Relaxed structures: KZnLaH6

One point defect at a time was put into KZnLaH6: Zn vacancy; K vacancy; La vacancy. The perfect cell has 54 atoms. Its lattice was held, and the atoms relaxed.

A neutral Zn vacancy in KZnLaH6 (P3m1), 54-atom cell, relaxed in PBEsol:
{"group": "P31m", "cell": {"a": 8.963, "c": 8.378}, "sites": [["H", "3c", 0, 0.162, 0.8831], ["H", "3c", 0, 0.1722, 0.3763], ["H", "3c", 0, 0.7895, 0.6297], ["H", "3c", 0, 0.821, 0.1085], ["H", "6d", 0.1565, 0.6623, 0.6125], ["H", "6d", 0.1592, 0.6688, 0.1132], ["H", "6d", 0.1723, 0.5067, 0.8806], ["H", "6d", 0.173, 0.5051, 0.3831], ["K", "3c", 0, 0.3222, 0.6304], ["K", "3c", 0, 0.3362, 0.1352], ["La", "3c", 0, 0.6647, 0.8702], ["La", "3c", 0, 0.6843, 0.3794], ["Zn", "1a", 0, 0, 0.0043], ["Zn", "2b", "1/3", "2/3", 0.0067], ["Zn", "2b", "1/3", "2/3", 0.5012]]}

A neutral La vacancy in KZnLaH6 (P3m1), 54-atom cell, relaxed in PBEsol:
{"group": "P31m", "cell": {"a": 8.963, "c": 8.378}, "sites": [["H", "3c", 0, 0.1613, 0.585], ["H", "3c", 0, 0.1842, 0.1318], ["H", "3c", 0, 0.4954, 0.3794], ["H", "3c", 0, 0.5018, 0.8898], ["H", "6d", 0.1652, 0.3418, 0.376], ["H", "6d", 0.1732, 0.3686, 0.89], ["H", "6d", 0.1749, 0.5134, 0.6104], ["H", "6d", 0.1758, 0.521, 0.1168], ["K", "3c", 0, 0.6766, 0.1274], ["K", "3c", 0, 0.6855, 0.651], ["La", "1a", 0, 0, 0.3629], ["La", "2b", "1/3", "2/3", 0.3709], ["La", "2b", "1/3", "2/3", 0.8763], ["Zn", "3c", 0, 0.3334, 0.0037], ["Zn", "3c", 0, 0.3367, 0.5014]]}
